Monoclinic Sc2Hf2O7 from first principles

Sc2Hf2O7 was built from In2Hf2O7 (C2/m; itself made from In2Ge2O7 by substitution) by replacing In by Sc.

How was it computed?
Our DFT code relaxed the cell in HSE06, with our DFT code's soft PAW datasets, plane waves to 420 eV, Gaussian smearing of 0.02 eV. A copy was also relaxed with r2SCAN (our DFT code) and the machine-learned potential SevenNet-l3i5.

Computing times, on virtual CPUs of a shared AMD EPYC server
Method | k-points | One run
HSE06 (our DFT code) | 5×5×4 | 76 s on 2 CPUs
HSE06 (VASP) | 3×3×3 | not given
r2SCAN (our DFT code) | 5×5×4 | 46 s on 1 CPU
SCAN (VASP) | 5×5×4 | not given
TASK (VASP) | 5×5×4 | not given
DD-r2SCANH (our DFT code) | 3×3×3 | 68 s on 1 CPU
G0W0@r2SCAN (VASP) | 2×2×2 | not given
evGW@r2SCAN (VASP) | 2×2×2 | not given
G0W0+BSE (VASP) | 4×4×4 | not given
SevenNet-l3i5 | n/a | under 1 s on 1 CPU
One run is the wall time to compute the 11-atom cell from scratch, at fixed geometry with those k-points, plus any analysis of its bands, orbitals and charges, which differs between methods. One run of DD-r2SCANH (our DFT code) leaves out the run for its permittivity. Semilocal runs correct the energies, forces and stresses of HSE06 (VASP) for a coarse k-mesh, and a single run's time leaves them out. The time of a method with +BSE in its name includes its semilocal bands and screening, but not the run whose gap it borrows.

Where are the atoms?
data_Sc2Hf2O7
_symmetry_space_group_name_H-M 'C2/m'
_symmetry_Int_Tables_number 12
_cell_length_a 6.634
_cell_length_b 8.993
_cell_length_c 5.457
_cell_angle_alpha 90
_cell_angle_beta 100.64
_cell_angle_gamma 90
loop_
_atom_site_label
_atom_site_fract_x
_atom_site_fract_y
_atom_site_fract_z
O1 0.227 0.1817 0.1921
O2 0 0 0.5
O3 0.557 0 0.2602
Sc1 0 0.311 0
Hf1 0.2576 0 0.3934

Hf has 5 O at 1.90 to 2.24 Å; Sc has 6 O at 2.03 to 2.25 Å.

What does the calculation predict?
Property | HSE06 | r2SCAN | SevenNet-l3i5
Band gap (eV) | 6.09 | 5.01 | n/a
Formation energy (eV/atom) | −3.544 | −3.666 | −3.436
Volume per atom (Å³) | 14.54 | 14.48 | 14.81
Harmonic-mean hole mass (m_e) | n/a | 2.01 | n/a
Highest TO phonon at Γ (cm⁻¹) | n/a | n/a | 910

In HSE06 the gap is indirect; the conduction edge is mainly Sc d, O s and Hf d. evGW@r2SCAN tends to overestimate gaps. The self-consistent evGW@r2SCAN in the program VASP gives a band gap of 6.78 eV. Excitons were added by the Bethe-Salpeter equation (G0W0+BSE, in VASP), on PBEsol bands moved rigidly to the gap of G0W0@r2SCAN. In tests, such excitons' binding energies lay up to 35% above those of published calculations. The ions are held still. In a polar crystal their screening weakens the real binding, at times severalfold if it is well under 1 eV. The equation's k-mesh and limited bands can put its refractive index 5% off, or 10% near the absorption edge. Too narrow a borrowed gap puts the excitons too low by as much, and an index too high. In G0W0+BSE, the lowest direct exciton's binding energy is 0.96 eV, the lowest bright exciton's energy is 5.61 eV and the mean refractive index at 589 nm is 2.04. The binding energy counts from the smallest direct gap, and that exciton is dark or weak.

What is known of its stability?
At 0 K, PBEsol in the program VASP finds it unstable against strain.